Relaxed structures: Ge2Zn2SeTe3

In Ge2Zn2SeTe3, every Zn atom was replaced by Mg or Cd. Each began in the structure of Ge2Zn2SeTe3, and the atoms and the lattice relaxed within its symmetry.

Ge2Zn2SeTe3 (P3m1), unstable to distortion according to a learned potential, relaxed in r2SCAN+rVV10 (VASP):
{"group": "P3m1", "cell": {"a": 4.074, "c": 17.498}, "sites": [["Ge", "1a", 0, 0, 0.6423], ["Ge", "1a", 0, 0, 0.84], ["Se", "1a", 0, 0, 0.36], ["Te", "1a", 0, 0, 0.1195], ["Te", "1c", "2/3", "1/3", 0.5573], ["Te", "1c", "2/3", "1/3", 0.9248], ["Zn", "1c", "2/3", "1/3", 0.1664], ["Zn", "1c", "2/3", "1/3", 0.3897]]}

Ge2Zn2SeTe3 (P3m1), unstable to distortion according to a learned potential, relaxed in rev-vdW-DF2 (VASP):
{"group": "P3m1", "cell": {"a": 4.11, "c": 17.315}, "sites": [["Ge", "1a", 0, 0, 0.6459], ["Ge", "1a", 0, 0, 0.8392], ["Se", "1a", 0, 0, 0.358], ["Te", "1a", 0, 0, 0.1153], ["Te", "1c", "2/3", "1/3", 0.5595], ["Te", "1c", "2/3", "1/3", 0.9256], ["Zn", "1c", "2/3", "1/3", 0.1654], ["Zn", "1c", "2/3", "1/3", 0.391]]}

Ge2Mg2SeTe3 (P3m1), unstable to distortion according to a learned potential, relaxed in rev-vdW-DF2 (VASP):
{"group": "P3m1", "cell": {"a": 4.169, "c": 17.037}, "sites": [["Ge", "1a", 0, 0, 0.6523], ["Ge", "1a", 0, 0, 0.8378], ["Mg", "1c", "2/3", "1/3", 0.1764], ["Mg", "1c", "2/3", "1/3", 0.3942], ["Se", "1a", 0, 0, 0.3447], ["Te", "1a", 0, 0, 0.1038], ["Te", "1c", "2/3", "1/3", 0.5669], ["Te", "1c", "2/3", "1/3", 0.9239]]}

Ge2Cd2SeTe3 (P3m1), unstable to distortion according to a learned potential, relaxed in rev-vdW-DF2 (VASP):
{"group": "P3m1", "cell": {"a": 4.244, "c": 16.78}, "sites": [["Cd", "1c", "2/3", "1/3", 0.1793], ["Cd", "1c", "2/3", "1/3", 0.3951], ["Ge", "1a", 0, 0, 0.6548], ["Ge", "1a", 0, 0, 0.8382], ["Se", "1a", 0, 0, 0.3373], ["Te", "1a", 0, 0, 0.1008], ["Te", "1c", "2/3", "1/3", 0.5712], ["Te", "1c", "2/3", "1/3", 0.9233]]}

Ge2Cd2SeTe3 (P3m1), held on the lattice of Ge2Zn2SeTe3, relaxed in r2SCAN+rVV10 (VASP):
{"group": "P3m1", "cell": {"a": 4.075, "c": 17.49}, "sites": [["Cd", "1c", "2/3", "1/3", 0.1893], ["Cd", "1c", "2/3", "1/3", 0.398], ["Ge", "1a", 0, 0, 0.6491], ["Ge", "1a", 0, 0, 0.8374], ["Se", "1a", 0, 0, 0.3338], ["Te", "1a", 0, 0, 0.1063], ["Te", "1c", "2/3", "1/3", 0.5642], ["Te", "1c", "2/3", "1/3", 0.9218]]}

Ge2Cd2SeTe3 (P3m1), held on the lattice of Ge2Zn2SeTe3, relaxed in rev-vdW-DF2 (VASP):
{"group": "P3m1", "cell": {"a": 4.111, "c": 17.315}, "sites": [["Cd", "1c", "2/3", "1/3", 0.1873], ["Cd", "1c", "2/3", "1/3", 0.3968], ["Ge", "1a", 0, 0, 0.6522], ["Ge", "1a", 0, 0, 0.8391], ["Se", "1a", 0, 0, 0.3311], ["Te", "1a", 0, 0, 0.1024], ["Te", "1c", "2/3", "1/3", 0.5659], ["Te", "1c", "2/3", "1/3", 0.9253]]}
